SrIn4As2 (C2/m)

SrIn4As2 was modelled from BaIn4Bi2 (C2/m) by replacing Bi by As, then replacing Ba by Sr.

VASP relaxed the cell in r2SCAN, with PBE PAW potentials (As, Sr_sv, In_d), a 520 eV cutoff, Gaussian smearing of 0.1 eV. A copy was also relaxed with PBEsol (VASP) and the machine-learned potential PET-OMat-S.

Computing times, on virtual CPUs of a shared AMD EPYC server
Method | k-points | One run
r2SCAN (VASP) | 11×11×5 | not given
r2SCAN (GPAW) | 11×11×5 | 22 min on 8 CPUs
PBEsol (VASP) | 11×11×5 | not given
HSE06 (VASP) | 10×10×4 | not given
PET-OMat-S | n/a | under 1 s on 1 CPU
One run is the wall time to compute the 7-atom cell from scratch, at fixed geometry with those k-points, plus any analysis of its bands, orbitals and charges, which differs between methods. HSE06 (VASP) takes its exact exchange from every second k-point along each axis.

A machine-learned potential finds that this structure, once disturbed, distorts and gains at least 29 meV per atom. The density of states is a broadened average over interpolated bands, and can be 20% or more from the value at the Fermi level itself.

Monoclinic, C2/m (No. 12), with a = 11.938 Å, b = 3.961 Å, c = 9.061 Å, β = 117.4°
In 4i (0.0955, 0, 0.425), 4i (0.3441, 0, 0.211)
Sr 2a (0, 0, 0)
As 4i (0.6913, 0, 0.273)

At 0 K, PET-OMat-S finds almost no stiffness against one strain.

Property | r2SCAN | PBEsol | PET-OMat-S
Formation energy (eV/atom) | −0.358 | −0.275 | −0.269
Volume per atom (Å³) | 27.16 | 26.02 | 27.83
Density of states at E_F (states/eV per atom) | 0.35 | 0.39 | n/a

It has no band gap in r2SCAN, and the states at the Fermi level are mainly In p, As p and In s. It has none in HSE06 either.